Trigonal Ga3Al3P2Bi4 from first principles

Ga3Al3P2Bi4 was built from Ga3Al3P2As4 (P3m1; itself made from GaAs by substitution) by replacing As by Bi.

Structure relaxed by r2SCAN in our DFT code. Relaxed separately: PBEsol (our DFT code) and the machine-learned potential PET-MAD-S 1.6.

Computing times, on virtual CPUs of a shared AMD EPYC server
Method | k-points | One run
r2SCAN (our DFT code) | 7×7×1 | 56 s on 1 CPU
r2SCAN (VASP) | 7×7×1 | not given
PBEsol (our DFT code) | 7×7×1 | 29 s on 1 CPU
r2SCAN+D3(BJ) (VASP) | 7×7×1 | not given
revM06 (VASP) | 4×4×1 | not given
HSE06 (our DFT code) | 7×7×1 | 1.7 min on 2 CPUs
PET-MAD-S 1.6 | n/a | under 1 s on 1 CPU
One run is the wall time to compute the 12-atom cell from scratch, at fixed geometry with those k-points, plus any analysis of its bands, orbitals and charges, which differs between methods.

The formation energy's elemental references include orthorhombic P.

The crystal is trigonal (P3m1). Its primitive cell in extended XYZ format, in Å:
12
Lattice="4.2671 0 0 -2.1336 3.6954 0 0 0 21.2265" pbc="T T T"
Al 0 2.464 7.47
Al 2.134 1.232 10.485
Al 0 2.464 21.11
P 0 2.464 9.854
P 0 2.464 16.668
Ga 2.134 1.232 3.684
Ga 0 2.464 14.289
Ga 2.134 1.232 17.32
Bi 0 2.464 2.643
Bi 2.134 1.232 6.403
Bi 2.134 1.232 13.236
Bi 2.134 1.232 20.075

Property | Method and value
Formation energy (eV/atom) | r2SCAN gives −0.085, PBEsol gives 0.012, PET-MAD-S 1.6 gives −0.084
Volume per atom (Å³) | r2SCAN gives 27.89, PBEsol gives 27.61, PET-MAD-S 1.6 gives 28.02
Bulk modulus (GPa) | PBEsol gives 50, PET-MAD-S 1.6 gives 50
Shear modulus (GPa) | PBEsol gives 22, PET-MAD-S 1.6 gives 27
Debye temperature from elasticity (K) | PBEsol gives 213, PET-MAD-S 1.6 gives 236
Highest TO phonon at Γ (cm⁻¹) | PBEsol gives 397, PET-MAD-S 1.6 gives 400

It has no band gap in r2SCAN. It has none in HSE06 either.

At 0 K, PBEsol finds no imaginary vibration at the zone centre.